MnCdZn2O4 (P3m1)

MnCdZn2O4 was built from MgCdZn2O4 (P3m1; itself made from ZnO by substitution) by rearranging the Mg and Zn atoms into a pattern of space group P3m1, then replacing Mg by Mn.

How was it computed?
PBE: plane-wave DFT (VASP), gave the structure
PET-OMat-S: machine-learned potential, relaxed for itself

Computing times, on virtual CPUs of a shared server
Method | k-points | One run
PBE (VASP) | 14×14×4 | 3.1 min on 8 CPUs
PET-OMat-S | n/a | under 1 s on 1 CPU
One run is the wall time to compute the 8-atom cell from scratch, at fixed geometry with those k-points, plus any analysis of its bands, orbitals and charges, which differs between methods.

The density of states is a broadened average over interpolated bands, and can be 20% or more from the value at the Fermi level itself. PBE often misses the gap of magnetic compounds like this one. The formation energy's elemental references include antiferromagnetic fcc Mn. The spins were started parallel, and another order may lie lower.

What does the calculation predict?
Property | PBE | PET-OMat-S
Formation energy (eV/atom) | −1.274 | n/a
Spin moment per atom (μB) | 0.60 | n/a
Volume per atom (Å³) | 13.77 | 13.96
Bulk modulus (GPa) | n/a | 108
Density of states at E_F (states/eV per atom) | 0.10 | n/a

It has no band gap in PBE, and the states at the Fermi level are mainly Mn d and O p.

What is known of its stability?
At 0 K, PET-OMat-S finds no imaginary vibration in a supercell of 32 atoms.

Where are the atoms?
data_MnCdZn2O4
_symmetry_space_group_name_H-M 'P3m1'
_symmetry_Int_Tables_number 156
_cell_length_a 3.391
_cell_length_b 3.391
_cell_length_c 11.063
_cell_angle_alpha 90
_cell_angle_beta 90
_cell_angle_gamma 120
loop_
_atom_site_label
_atom_site_fract_x
_atom_site_fract_y
_atom_site_fract_z
O1 0.3333 0.6667 0.4445
O2 0 0 0.211
O3 0.3333 0.6667 0.9179
O4 0 0 0.6823
Zn1 0.3333 0.6667 0.2595
Zn2 0.3333 0.6667 0.7408
Mn1 0 0 0.4991
Cd1 0 0 0.0056